Computed properties of NbMo2PtS8 (P-6m2)

NbMo2PtS8 was derived from NbMo2ReS8 (P-6m2; itself made from MoS2 by substitution) by replacing Re by Pt.

We optimised the atoms and lattice with plane-wave PBE+D3(BJ) in GPAW, keeping the symmetry.

Computing times, on virtual CPUs of a shared server
Method | k-points | One run
PBE+D3(BJ) (GPAW) | 11×11×2 | 2.1 min on 8 CPUs
One run is the wall time to compute the 12-atom cell from scratch, at fixed geometry with those k-points, plus any analysis of its bands, orbitals and charges, which differs between methods.

The density of states is a broadened average over interpolated bands, and can be 20% or more from the value at the Fermi level itself. The formation energy's elemental references include the S8 molecule.

The crystal is hexagonal (P-6m2). Its primitive cell in POSCAR format:
NbMo2PtS8
1.0
-1.6163 -2.7996 0
3.2327 0 0
0 0 23.7436
S Nb Mo Pt
8 1 2 1
Direct
0.6667 0.3333 0.1868
0.3333 0.6667 0.0669
0.6667 0.3333 0.3163
0.3333 0.6667 0.9331
0.6667 0.3333 0.6837
0.3333 0.6667 0.5647
0.6667 0.3333 0.8132
0.3333 0.6667 0.4353
0.6667 0.3333 0
0.3333 0.6667 0.2516
0.3333 0.6667 0.7484
0.6667 0.3333 0.5

Property | PBE+D3(BJ)
Formation energy (eV/atom) | −0.740
Volume per atom (Å³) | 17.91
Density of states within 0.4 eV of E_F (states/eV per atom) | 0.42

It has no band gap in PBE+D3(BJ), and the states at the Fermi level are mainly S p, Nb d and Pt d. Local-orbital LDA in the program SIESTA disagrees on the formation energy, giving −0.984 eV/atom.